Relaxed structures: FeCoB2

Films of FeCoB2 with (010) faces were cut to different thicknesses. Each has the bulk's composition, and bare surfaces. Indices refer to the conventional cell of the ordered crystal (Pmc21). The in-plane lattice was held at the bulk's, and all atoms relaxed.

The (010) surface of FeCoB2 (Pmc21), 3.9 Å film, spin-polarized, relaxed in PBE (Quantum ESPRESSO):
8
Lattice="5.295 0 0 0 3.0072 0 0 0 15.972" pbc="T T F"
B 2.37 0 6.597
Fe 0.927 1.504 6.621
B 3.015 1.504 6.973
Co 4.278 0 7.433
Co 1.63 0 8.539
B 0.367 1.504 8.999
B 5.018 0 9.375
Fe 3.575 1.504 9.351

The (010) surface of FeCoB2 (Pmc21), 7.9 Å film, spin-polarized, relaxed in PBE (Quantum ESPRESSO):
16
Lattice="5.295 0 0 0 3.0072 0 0 0 19.9188" pbc="T T F"
B 2.497 0 6.635
Fe 1.068 1.504 6.554
B 3.09 1.504 7.079
Co 4.401 0 7.449
Co 1.533 0 8.508
B 0.122 1.504 8.531
Fe 3.488 1.504 9.417
B 4.982 0 9.459
B 2.334 0 10.459
Fe 0.84 1.504 10.502
Co 4.181 0 11.411
B 2.77 1.504 11.388
Co 1.754 0 12.469
B 0.442 1.504 12.84
B 5.144 0 13.284
Fe 3.715 1.504 13.365

The (010) surface of FeCoB2 (Pmc21), 11.8 Å film, spin-polarized, relaxed in PBE (Quantum ESPRESSO):
24
Lattice="5.295 0 0 0 3.0072 0 0 0 23.8656" pbc="T T F"
Fe 1.084 1.504 6.544
B 2.524 0 6.623
B 3.1 1.504 7.095
Co 4.42 0 7.453
Co 1.584 0 8.496
B 0.144 1.504 8.517
B 5.025 0 9.448
Fe 3.513 1.504 9.444
B 2.404 0 10.483
Fe 0.9 1.504 10.465
Co 4.289 0 11.424
B 2.784 1.504 11.435
Co 1.641 0 12.442
B 0.136 1.504 12.43
B 5.052 0 13.383
Fe 3.547 1.504 13.401
B 2.377 0 14.418
Fe 0.865 1.504 14.421
B 2.791 1.504 15.349
Co 4.232 0 15.37
Co 1.773 0 16.413
B 0.452 1.504 16.77
B 5.171 0 17.243
Fe 3.732 1.504 17.322
